Relaxed structures: YCl3

Sheets with different numbers of (001) layers were taken from layered YCl3, stacked as in the bulk. Each sheet stands free in vacuum, and its atoms and in-plane lattice relaxed.

YCl3 (C2/m), relaxed in r2SCAN+D3(BJ) (VASP):
{"group": "C2/m", "cell": {"a": 6.853, "b": 11.821, "c": 6.334, "beta": 111.01}, "sites": [["Cl", "4i", 0.2199, 0, 0.2527], ["Cl", "8j", 0.2407, 0.178, 0.7552], ["Y", "4g", 0, 0.1663, 0]]}

A sheet of YCl3 (C2/m), 1 layer, relaxed in r2SCAN+D3(BJ) (VASP):
8
Lattice="6.8463 -0.013 0 -3.4119 5.9356 0 0 0 15.9969" pbc="T T F"
Cl 0.47 0.81 6.515
Cl 4.204 2.957 6.515
Cl 0.478 5.117 6.515
Y 5.137 0.978 7.998
Y -1.702 4.944 7.998
Cl 2.956 0.806 9.482
Cl -0.769 2.966 9.482
Cl 2.965 5.112 9.482

A sheet of YCl3 (C2/m), 2 layers, relaxed in r2SCAN+D3(BJ) (VASP):
16
Lattice="6.8367 -0.0065 0 -3.4015 5.9304 0 0 0 21.928" pbc="T T F"
Cl 0.463 0.799 6.483
Cl 4.196 2.961 6.497
Cl 0.486 5.113 6.497
Y 5.132 0.982 7.977
Y -1.697 4.941 7.977
Cl 2.933 0.844 9.433
Cl -0.724 2.965 9.433
Cl 2.964 5.111 9.465
Cl 5.045 1.118 12.495
Cl 1.613 2.782 12.463
Cl -1.536 4.934 12.495
Y 2.847 0.98 13.951
Y -0.563 2.957 13.951
Cl 0.678 1.169 15.445
Cl 4.091 2.78 15.431
Cl 0.38 4.931 15.431
